Monoclinic Ta2Mo4C3 from first principles

The starting structure is that of Mo2C (P-3m1), with 1/3 of the Mo replaced by Ta in one ordered arrangement.

VASP relaxed the cell in r2SCAN, with PBE PAW potentials (C, Mo_sv, Ta_pv), a 520 eV cutoff, Gaussian smearing of 0.1 eV. A copy was also relaxed with the machine-learned potential PET-OMat-S.

Computing times, on virtual CPUs of a shared Intel Xeon server
Method | k-points | One run
r2SCAN (VASP) | 12×12×5 | not given
r2SCAN (GPAW) | 12×12×5 | 9.4 min on 8 CPUs
PET-OMat-S | n/a | under 1 s on 1 CPU
One run is the wall time to compute the 9-atom cell from scratch, at fixed geometry with those k-points, plus any analysis of its bands, orbitals and charges, which differs between methods.

The formation energy's elemental references include diamond-cubic C. The density of states is a broadened average over interpolated bands, and can be 20% or more from the value at the Fermi level itself. The k-mesh alone can make changes of about 3% in the density of states, so its trend here is hardly resolved.

Formation energy (eV/atom): r2SCAN gives −0.324, PET-OMat-S gives −0.315
Volume per atom (Å³): r2SCAN gives 12.96, PET-OMat-S gives 13.05
Bulk modulus (GPa): PET-OMat-S gives 253
Density of states at E_F (states/eV per atom): r2SCAN gives 0.41

It has no band gap in r2SCAN, and the states at the Fermi level are mainly Mo d and Ta d.

At 0 K, PET-OMat-S finds no imaginary vibration in a supercell of 72 atoms. In r2SCAN another ordering, of space group Cm, lies 4 meV/atom lower.

The crystal is monoclinic (C2/m). Its primitive cell in JSON:
{"lattice_angstrom": [[5.4283, -1.5401, -0.0201], [5.4283, 1.5401, -0.0201], [-1.4551, 0.0, 6.9806]], "species": ["C", "C", "C", "Mo", "Mo", "Mo", "Mo", "Ta", "Ta"], "fractional": [[0.1667, 0.1667, 0.8317], [0.5, 0.5, 0.5], [0.8333, 0.8333, 0.1683], [0.6427, 0.6427, 0.0269], [0.6953, 0.6953, 0.6413], [0.3047, 0.3047, 0.3587], [0.3573, 0.3573, 0.9731], [0.9689, 0.9689, 0.6995], [0.0311, 0.0311, 0.3005]]}